CsCrSn3O8 (Cm)

The starting structure is that of KMnSn3O8 (Pc), with Mn replaced by Cr, and K replaced by Cs.

Method
VASP relaxed the atoms and the lattice in PBE+U, with PBE PAW potentials (O, Cr_pv, Sn_d, Cs_sv), a 520 eV cutoff, Gaussian smearing of 0.05 eV, U = 3.7 eV on Cr d and 3×7×2 k-points along the computed cell's own vectors. r2SCAN was run once at that geometry, with no U, from the same starting spins. Its potential for Cr has the 3p shell in the core. The spins are collinear and spin–orbit coupling is left out, so no moment has an orbital part. An atom's moment is the part within a sphere round it, so the atoms' moments needn't add up to the cell's. In a test, such moments on V to Ni lay typically 0.2 to 0.4 μB from measured ordered moments. In a test, a search of spin orders like the one below ended with antiparallel spins for three in four known antiferromagnets, and with parallel ones for seven in eight ferromagnets.

Computing times, on virtual CPUs of a shared Intel Xeon server
Method | k-points | Work | Runs | Total CPU time
PBE+U (VASP) | 3×7×2 | 1 cell of 26 atoms, relaxed | 3 | 3.4 h
r2SCAN (VASP) | 3×7×2 | 1 cell of 26 atoms, fixed geometry | 1 | 7.3 h
A total includes any relaxation, mostly from another method's geometry, and further runs for band edges, spin states, other properties or references, whose cells and meshes can differ.

The PBE+U formation energy is against the pure elements, each relaxed by the same method but with no U on Cr. It includes the fitted corrections of Wang et al. (2021) that the Materials Project uses: −0.687 eV for each O and −1.999 eV for each Cr. In a test on known compounds, such values lay typically 0.05 eV per atom from measured enthalpies, and over 0.18 in one case of ten. It doesn't show whether the crystal is stable against other compounds.

Structure
The crystal is monoclinic (Cm). Its 26-atom cell in POSCAR format:
CsCrSn3O8
1.0
10.6839 0 -0.0258
0 3.2373 0
-10.5291 0 10.6451
O Cr Sn Cs
16 2 6 2
Direct
0.6289 0.25 0.666
0.6289 0.75 0.166
0.3701 0.25 0.3315
0.3701 0.75 0.8315
0.2903 0.75 0.4577
0.2903 0.25 0.9577
0.7078 0.75 0.5469
0.7078 0.25 0.0469
0.0432 0.75 0.2004
0.0432 0.25 0.7004
0.9421 0.75 0.7889
0.9421 0.25 0.2889
0.6441 0.25 0.3494
0.6441 0.75 0.8494
0.3684 0.25 0.6593
0.3684 0.75 0.1593
0.8174 0.75 0.165
0.8174 0.25 0.665
0.1714 0.25 0.3285
0.1714 0.75 0.8285
0.4959 0.75 0.653
0.4959 0.25 0.153
0.5202 0.75 0.3576
0.5202 0.25 0.8576
0 0.25 0.9958
0 0.75 0.4958

Spin moments in μB, in the same order of atoms:
PBE+U: −0.01 −0.01 0.00 0.00 0.00 0.00 −0.02 −0.02 −0.02 −0.02 −0.05 −0.05 0.00 0.00 0.00 0.00 2.97 2.97 0.01 0.01 0.01 0.01 0.00 0.00 0.00 0.00
r2SCAN: 0.00 0.00 0.00 0.00 0.01 0.01 0.00 0.00 −0.01 −0.01 −0.03 −0.03 0.00 0.00 0.00 0.00 2.91 2.91 0.02 0.02 0.01 0.01 0.01 0.01 0.00 0.00

Results
Net spin moment of the 26-atom cell: PBE+U gives 6.00 μB, r2SCAN gives 6.00 μB
Formation energy: PBE+U gives −2.142 eV/atom
Volume: PBE+U gives 14.13 Å³ per atom

In PBE+U the state given has parallel spins, and a gap at the computed k-points. Its spins started with sizes of 4 μB on Cr. The crystal was first relaxed from a start with parallel spins, and one other pattern of signs was then tried at that geometry. The first state is the one given. The other had antiparallel spins that cancel, and lay within 1 meV per atom of Cr of it, above or below. So small a difference leaves the true order open. The relaxation kept the symmetry of the atoms and their starting spins. Any distortions of under 0.02 Å were then averaged out. The crystal started in the space group Pc and ended in Cm.